Relaxed structures: YC2

Biaxial strain was applied to YC2 in the (100) plane. Positive strain is tensile. The atoms and the rest of the lattice relaxed, so that the only stress is the imposed one.

YC2 (I4/mmm), relaxed in PBE (VASP):
{"group": "I4/mmm", "cell": {"a": 3.677, "c": 6.191}, "sites": [["C", "4e", 0, 0, 0.3949], ["Y", "2a", 0, 0, 0]]}

YC2 (I4/mmm), +1% biaxial strain in the (100) plane, relaxed in PBE (VASP):
{"group": "Immm", "cell": {"a": 3.656, "b": 3.714, "c": 6.253}, "sites": [["C", "4i", 0, 0, 0.3957], ["Y", "2a", 0, 0, 0]]}

YC2 (I4/mmm), +2% biaxial strain in the (100) plane, relaxed in PBE (VASP):
{"group": "Immm", "cell": {"a": 3.636, "b": 3.751, "c": 6.315}, "sites": [["C", "4i", 0, 0, 0.3966], ["Y", "2a", 0, 0, 0]]}

YC2 (I4/mmm), +3% biaxial strain in the (100) plane, relaxed in PBE (VASP):
{"group": "Immm", "cell": {"a": 3.616, "b": 3.788, "c": 6.377}, "sites": [["C", "4i", 0, 0, 0.3975], ["Y", "2a", 0, 0, 0]]}

YC2 (I4/mmm), +3% biaxial strain in the (100) plane, other dimensions held, relaxed in PBE (VASP):
{"group": "Immm", "cell": {"a": 3.677, "b": 3.788, "c": 6.377}, "sites": [["C", "4i", 0, 0, 0.3975], ["Y", "2a", 0, 0, 0]]}
